Crystal record: Li7Ga (P-1)

Li7Ga was built from Ag7Al (P-1) by replacing Ag by Li, then replacing Al by Ga.

Method
We optimised the atoms and lattice with plane-wave r2SCAN, keeping the symmetry. For comparison we relaxed it with the hybrid HSE06 and PBEsol.

Computing times, on virtual CPUs of a shared AMD EPYC server
Method | k-points | One run
r2SCAN | 8×8×7 | 95 s on 1 CPU
PBEsol | 8×8×7 | 56 s on 1 CPU
r2SCAN (second run) | 8×8×7 | 60 s on 1 CPU
HSE06 | 7×7×6 | 55 s on 4 CPUs
One run is the wall time to compute the 8-atom cell from scratch, at fixed geometry with those k-points, plus any analysis of its bands, orbitals and charges, which differs between methods.

r2SCAN: This metal's shear constants change too much with the k-mesh or smearing to give. HSE06 tends to make a metal's bands too wide and its moments too large, so a GGA is often nearer to measurement. The density of states is a broadened average over interpolated bands, and can be 20% or more from the value at the Fermi level itself.

Properties
Formation energy (eV/atom): r2SCAN gives −0.115, HSE06 gives −0.115, PBEsol gives −0.111
Volume per atom (Å³): r2SCAN gives 17.90, HSE06 gives 17.78, PBEsol gives 17.39
Bulk modulus (GPa): r2SCAN gives 19, HSE06 gives 19, PBEsol gives 20
Density of states at E_F (states/eV per atom): r2SCAN gives 0.35, HSE06 gives 0.29, PBEsol gives 0.38
Shear modulus (GPa): HSE06 gives 11, PBEsol gives 11
Debye temperature from elasticity (K): HSE06 gives 353, PBEsol gives 359
Highest phonon at Γ (cm⁻¹): HSE06 gives 379, PBEsol gives 378

It has no band gap in r2SCAN, and the states at the Fermi level are mainly Li s and Ga p. It has none in HSE06 either. The machine-learned potential MACE-MPA-0 has no result, as it relaxes the parent to another structure.

Stability
At 0 K, PBEsol finds no imaginary vibration at the zone centre.

Structure
data_Li7Ga
_symmetry_space_group_name_H-M 'P-1'
_symmetry_Int_Tables_number 2
_cell_length_a 5.066
_cell_length_b 5.07
_cell_length_c 5.938
_cell_angle_alpha 73.14
_cell_angle_beta 89.87
_cell_angle_gamma 79.32
loop_
_atom_site_label
_atom_site_fract_x
_atom_site_fract_y
_atom_site_fract_z
Ga1 0 0 0.5
Li1 0 0 0
Li2 0.4875 0.0041 0.2683
Li3 0.7551 0.4727 0.1446
Li4 0.2293 0.5006 0.386